Computed properties of Pb2Cd2Se2TeS (Pc)

Pb2Cd2Se2TeS was modelled from PbCdSeTe (R3m; itself made from PbTe by substitution) by making a 2 + 2 superlattice of Te and S (11-20) planes (on the ordered crystal's own axes).

We optimised the atoms and lattice with plane-wave r2SCAN in VASP, keeping the symmetry. For comparison we relaxed it with LDA (VASP) and the machine-learned potential PET-OMAD-S.

Computing times, on virtual CPUs of a shared server
Method | k-points | One run
r2SCAN (VASP) | 4×4×3 | 5.6 min on 8 CPUs
LDA (VASP) | 4×4×3 | 5.8 min on 2 CPUs
PET-OMAD-S | n/a | under 1 s on 1 CPU
One run is the wall time to compute the 16-atom cell from scratch, at fixed geometry with those k-points, plus any analysis of its bands, orbitals and charges, which differs between methods.

Spin-orbit coupling is left out of the properties listed below, though the crystal holds Pb and Te. The formation energy's elemental references include the S8 molecule.

Monoclinic, Pc (No. 7), with a = 7.450 Å, b = 8.429 Å, c = 7.440 Å, β = 110.5°
Se 2a (0.009, 0.621, 0.031), 2a (0.002, 0.126, 0.994)
Cd 2a (0.287, 0.400, 0.231), 2a (0.255, 0.149, 0.768)
S 2a (0.467, 0.621, 0.486)
Te 2a (0.453, 0.129, 0.480)
Pb 2a (0.758, 0.622, 0.261), 2a (0.770, 0.126, 0.250)

Property | Method and value
Band gap (eV) | r2SCAN gives 0.79, LDA gives 0.13
Formation energy (eV/atom) | r2SCAN gives −0.596, LDA gives −0.450, PET-OMAD-S gives −0.452
Volume per atom (Å³) | r2SCAN gives 27.35, LDA gives 25.31, PET-OMAD-S gives 25.92
Bulk modulus (GPa) | PET-OMAD-S gives 45
Harmonic-mean electron mass (m_e) | r2SCAN gives 0.208
Harmonic-mean hole mass (m_e) | r2SCAN gives 0.66

In r2SCAN the gap is nearly direct in this ordered cell; the valence edge is mainly Se p and Pb s; the conduction edge is mainly Cd s and Pb p.

At 0 K, PET-OMAD-S finds no imaginary vibration at the zone centre.